Relaxed structures: Ag7Al

In Ag7Al, one Al atom in 4 was replaced by Ni, Zn or Ge. All runs used one cell of 32 atoms, in which the atoms and the lattice relaxed.

Ag7Al (P4/mmm), relaxed in r2SCAN:
{"group": "P4/mmm", "cell": {"a": 4.093, "c": 8.106}, "sites": [["Ag", "1a", 0, 0, 0], ["Ag", "1b", 0, 0, 0.5], ["Ag", "1c", 0.5, 0.5, 0], ["Ag", "4i", 0, 0.5, 0.2557], ["Al", "1d", 0.5, 0.5, 0.5]]}

Ag7Al (P4/mmm), relaxed in PBEsol:
{"group": "P4/mmm", "cell": {"a": 4.048, "c": 8.023}, "sites": [["Ag", "1a", 0, 0, 0], ["Ag", "1b", 0, 0, 0.5], ["Ag", "1c", 0.5, 0.5, 0], ["Ag", "4i", 0, 0.5, 0.2549], ["Al", "1d", 0.5, 0.5, 0.5]]}

Ag7Al (P4/mmm), relaxed in r2SCAN+rVV10:
{"group": "P4/mmm", "cell": {"a": 4.067, "c": 8.063}, "sites": [["Ag", "1a", 0, 0, 0], ["Ag", "1b", 0, 0, 0.5], ["Ag", "1c", 0.5, 0.5, 0], ["Ag", "4i", 0, 0.5, 0.2551], ["Al", "1d", 0.5, 0.5, 0.5]]}

Ag7Al (P4/mmm), relaxed in HSE06:
{"group": "P4/mmm", "cell": {"a": 4.131, "c": 8.134}, "sites": [["Ag", "1a", 0, 0, 0], ["Ag", "1b", 0, 0, 0.5], ["Ag", "1c", 0.5, 0.5, 0], ["Ag", "4i", 0, 0.5, 0.2563], ["Al", "1d", 0.5, 0.5, 0.5]]}

Ni substituting for Al in Ag7Al (P4/mmm), 1 in 4, relaxed in r2SCAN:
{"group": "I4/mmm", "cell": {"a": 8.136, "c": 16.257}, "sites": [["Ag", "4d", 0, 0.5, 0.25], ["Ag", "4e", 0, 0, 0.2496], ["Ag", "8f", 0.25, 0.25, 0.25], ["Ag", "8h", 0.2464, 0.2464, 0.5], ["Ag", "16n", 0, 0.2478, 0.3782], ["Ag", "16n", 0, 0.2505, 0.1215], ["Al", "2a", 0, 0, 0], ["Al", "4c", 0, 0.5, 0], ["Ni", "2b", 0, 0, 0.5]]}

Ni substituting for Al in Ag7Al (P4/mmm), 1 in 4, relaxed in PBEsol:
{"group": "I4/mmm", "cell": {"a": 8.051, "c": 16.07}, "sites": [["Ag", "4d", 0, 0.5, 0.25], ["Ag", "4e", 0, 0, 0.2495], ["Ag", "8f", 0.25, 0.25, 0.25], ["Ag", "8h", 0.2467, 0.2467, 0.5], ["Ag", "16n", 0, 0.2479, 0.3779], ["Ag", "16n", 0, 0.2505, 0.1219], ["Al", "2a", 0, 0, 0], ["Al", "4c", 0, 0.5, 0], ["Ni", "2b", 0, 0, 0.5]]}

Ni substituting for Al in Ag7Al (P4/mmm), 1 in 4, relaxed in r2SCAN+rVV10:
{"group": "I4/mmm", "cell": {"a": 8.086, "c": 16.161}, "sites": [["Ag", "4d", 0, 0.5, 0.25], ["Ag", "4e", 0, 0, 0.2495], ["Ag", "8f", 0.25, 0.25, 0.25], ["Ag", "8h", 0.2463, 0.2463, 0.5], ["Ag", "16n", 0, 0.2478, 0.378], ["Ag", "16n", 0, 0.2506, 0.1217], ["Al", "2a", 0, 0, 0], ["Al", "4c", 0, 0.5, 0], ["Ni", "2b", 0, 0, 0.5]]}

Ni substituting for Al in Ag7Al (P4/mmm), 1 in 4, relaxed in HSE06:
{"group": "I4/mmm", "cell": {"a": 8.184, "c": 16.424}, "sites": [["Ag", "4d", 0, 0.5, 0.25], ["Ag", "4e", 0, 0, 0.2495], ["Ag", "8f", 0.25, 0.25, 0.25], ["Ag", "8h", 0.2459, 0.2459, 0.5], ["Ag", "16n", 0, 0.248, 0.3782], ["Ag", "16n", 0, 0.2505, 0.1212], ["Al", "2a", 0, 0, 0], ["Al", "4c", 0, 0.5, 0], ["Ni", "2b", 0, 0, 0.5]]}

Zn substituting for Al in Ag7Al (P4/mmm), 1 in 4, relaxed in r2SCAN:
{"group": "I4/mmm", "cell": {"a": 8.169, "c": 16.248}, "sites": [["Ag", "4d", 0, 0.5, 0.25], ["Ag", "4e", 0, 0, 0.2507], ["Ag", "8f", 0.25, 0.25, 0.25], ["Ag", "8h", 0.2499, 0.2499, 0.5], ["Ag", "16n", 0, 0.2498, 0.1223], ["Ag", "16n", 0, 0.2505, 0.3777], ["Al", "2a", 0, 0, 0], ["Al", "4c", 0, 0.5, 0], ["Zn", "2b", 0, 0, 0.5]]}

Zn substituting for Al in Ag7Al (P4/mmm), 1 in 4, relaxed in PBEsol:
{"group": "I4/mmm", "cell": {"a": 8.082, "c": 16.067}, "sites": [["Ag", "4d", 0, 0.5, 0.25], ["Ag", "4e", 0, 0, 0.2504], ["Ag", "8f", 0.25, 0.25, 0.25], ["Ag", "8h", 0.2497, 0.2497, 0.5], ["Ag", "16n", 0, 0.25, 0.1226], ["Ag", "16n", 0, 0.2503, 0.3774], ["Al", "2a", 0, 0, 0], ["Al", "4c", 0, 0.5, 0], ["Zn", "2b", 0, 0, 0.5]]}

Zn substituting for Al in Ag7Al (P4/mmm), 1 in 4, relaxed in r2SCAN+rVV10:
{"group": "I4/mmm", "cell": {"a": 8.117, "c": 16.156}, "sites": [["Ag", "4d", 0, 0.5, 0.25], ["Ag", "4e", 0, 0, 0.2505], ["Ag", "8f", 0.25, 0.25, 0.25], ["Ag", "8h", 0.2497, 0.2497, 0.5], ["Ag", "16n", 0, 0.2499, 0.1225], ["Ag", "16n", 0, 0.2503, 0.3775], ["Al", "2a", 0, 0, 0], ["Al", "4c", 0, 0.5, 0], ["Zn", "2b", 0, 0, 0.5]]}

Zn substituting for Al in Ag7Al (P4/mmm), 1 in 4, relaxed in HSE06:
{"group": "I4/mmm", "cell": {"a": 8.215, "c": 16.436}, "sites": [["Ag", "4d", 0, 0.5, 0.25], ["Ag", "4e", 0, 0, 0.2508], ["Ag", "8f", 0.25, 0.25, 0.25], ["Ag", "8h", 0.2498, 0.2498, 0], ["Ag", "16n", 0, 0.2498, 0.1223], ["Ag", "16n", 0, 0.251, 0.3777], ["Al", "2a", 0, 0, 0], ["Al", "4c", 0, 0.5, 0], ["Zn", "2b", 0, 0, 0.5]]}

Ge substituting for Al in Ag7Al (P4/mmm), 1 in 4, relaxed in r2SCAN:
{"group": "I4/mmm", "cell": {"a": 8.225, "c": 16.142}, "sites": [["Ag", "4d", 0, 0.5, 0.25], ["Ag", "4e", 0, 0, 0.2503], ["Ag", "8f", 0.25, 0.25, 0.25], ["Ag", "8h", 0.2469, 0.2469, 0], ["Ag", "16n", 0, 0.2497, 0.1226], ["Ag", "16n", 0, 0.2524, 0.3773], ["Al", "2a", 0, 0, 0], ["Al", "4c", 0, 0.5, 0], ["Ge", "2b", 0, 0, 0.5]]}

Ge substituting for Al in Ag7Al (P4/mmm), 1 in 4, relaxed in PBEsol:
{"group": "I4/mmm", "cell": {"a": 8.133, "c": 15.977}, "sites": [["Ag", "4d", 0, 0.5, 0.25], ["Ag", "4e", 0, 0, 0.2505], ["Ag", "8f", 0.25, 0.25, 0.25], ["Ag", "8h", 0.2472, 0.2472, 0], ["Ag", "16n", 0, 0.2496, 0.123], ["Ag", "16n", 0, 0.2521, 0.3771], ["Al", "2a", 0, 0, 0], ["Al", "4c", 0, 0.5, 0], ["Ge", "2b", 0, 0, 0.5]]}

Ge substituting for Al in Ag7Al (P4/mmm), 1 in 4, relaxed in r2SCAN+rVV10:
{"group": "I4/mmm", "cell": {"a": 8.175, "c": 16.042}, "sites": [["Ag", "4d", 0, 0.5, 0.25], ["Ag", "4e", 0, 0, 0.2503], ["Ag", "8f", 0.25, 0.25, 0.25], ["Ag", "8h", 0.2472, 0.2472, 0], ["Ag", "16n", 0, 0.2497, 0.1228], ["Ag", "16n", 0, 0.2522, 0.3771], ["Al", "2a", 0, 0, 0], ["Al", "4c", 0, 0.5, 0], ["Ge", "2b", 0, 0, 0.5]]}

Ge substituting for Al in Ag7Al (P4/mmm), 1 in 4, relaxed in HSE06:
{"group": "I4/mmm", "cell": {"a": 8.278, "c": 16.278}, "sites": [["Ag", "4d", 0, 0.5, 0.25], ["Ag", "4e", 0, 0, 0.2501], ["Ag", "8f", 0.25, 0.25, 0.25], ["Ag", "8h", 0.2471, 0.2471, 0], ["Ag", "16n", 0, 0.2498, 0.1224], ["Ag", "16n", 0, 0.252, 0.3776], ["Al", "2a", 0, 0, 0], ["Al", "4c", 0, 0.5, 0], ["Ge", "2b", 0, 0, 0.5]]}
